Crystal record: Mo6CoRh (Pm-3)

This crystal was modelled from Mo6RuRh (Pm-3; itself made from Mo6RuIr by substitution) by replacing Ru by Co.

PBE: plane-wave DFT (Quantum ESPRESSO), gave the structure
MACE-MPA-0: machine-learned potential, relaxed for itself
LDA: plane-wave DFT (VASP), at the PBE geometry

Computing times, on virtual CPUs of a shared server
Method | k-points | One run
PBE (Quantum ESPRESSO) | 8×8×8 | 3.2 min on 8 CPUs
LDA (VASP) | 8×8×8 | not given
MACE-MPA-0 | n/a | under 1 s on 1 CPU
One run is the wall time to compute the 8-atom cell from scratch, at fixed geometry with those k-points, plus any analysis of its bands, orbitals and charges, which differs between methods.

The density of states is a broadened average over interpolated bands, and can be 20% or more from the value at the Fermi level itself. The spins were started parallel, and another order may lie lower.

Formation energy (eV/atom): PBE gives 0.037, MACE-MPA-0 gives 0.012
Spin moment per atom (μB): PBE gives 0.25, LDA gives 0.16
Volume per atom (Å³): PBE gives 14.99, MACE-MPA-0 gives 14.99
Bulk modulus (GPa): MACE-MPA-0 gives 255
Density of states at E_F (states/eV per atom): PBE gives 1.19, LDA gives 1.34

It has no band gap in PBE, and the states at the Fermi level are mainly Mo d and Co d.

At 0 K, MACE-MPA-0 finds no imaginary vibration in a supercell of 64 atoms. In PBE it is unstable against its elements.

data_Mo6CoRh
_symmetry_space_group_name_H-M 'Pm-3'
_symmetry_Int_Tables_number 200
_cell_length_a 4.931
_cell_length_b 4.931
_cell_length_c 4.931
_cell_angle_alpha 90
_cell_angle_beta 90
_cell_angle_gamma 90
loop_
_atom_site_label
_atom_site_fract_x
_atom_site_fract_y
_atom_site_fract_z
Mo1 0 0.5 0.2461
Co1 0 0 0
Rh1 0.5 0.5 0.5